Computed properties of Ba2Au5Ga (I4mm)

The starting structure is a calculated one from the Alexandria database (agm003470920).

Method
Structure relaxed by r2SCAN in our DFT code. Relaxed separately: PBEsol (our DFT code) and the machine-learned potential MACE-MPA-0.

Computing times, on virtual CPUs of a shared AMD EPYC server
Method | k-points | One run
r2SCAN (our DFT code) | 8×8×8 | 2.6 min on 1 CPU
r2SCAN (VASP) | 8×8×8 | not given
PBEsol (our DFT code) | 8×8×8 | 1.7 min on 1 CPU
r2SCAN+SOC (our DFT code) | 8×8×8 | 84 s on 4 CPUs
r2SCAN-L (VASP) | 8×8×8 | not given
HSE06 (our DFT code) | 8×8×8 | 77 s on 16 CPUs
HSE12 (our DFT code) | 8×8×8 | 3.5 min on 16 CPUs
MACE-MPA-0 | n/a | under 1 s on 1 CPU
One run is the wall time to compute the 8-atom cell from scratch, at fixed geometry with those k-points, plus any analysis of its bands, orbitals and charges, which differs between methods.

The density of states is a broadened average over interpolated bands, and can be 20% or more from the value at the Fermi level itself.

Properties
Property | r2SCAN | PBEsol | MACE-MPA-0
Formation energy (eV/atom) | −0.622 | −0.519 | −0.561
Volume per atom (Å³) | 27.06 | 26.01 | 28.26
Density of states at E_F (states/eV per atom) | 0.38 | 0.39 | n/a
Highest phonon at Γ (cm⁻¹) | n/a | 187 | 151

It has no band gap in r2SCAN. It has none in HSE06 or HSE12 either.

Stability
At 0 K, PBEsol finds a vibration that is very soft or unstable.

Structure
The crystal is tetragonal (I4mm). Its primitive cell in JSON:
{"lattice_angstrom": [[-3.3085, 3.3085, 4.945], [3.3085, -3.3085, 4.945], [3.3085, 3.3085, -4.945]], "species": ["Ga", "Ba", "Ba", "Au", "Au", "Au", "Au", "Au"], "fractional": [[0.8196, 0.8196, 0.0], [0.5014, 0.0014, 0.5], [0.0014, 0.5014, 0.5], [0.0773, 0.0773, 0.0], [0.4877, 0.4877, 0.4633], [0.4877, 0.0244, 0.0], [0.0244, 0.0244, 0.5367], [0.0244, 0.4877, 0.0]]}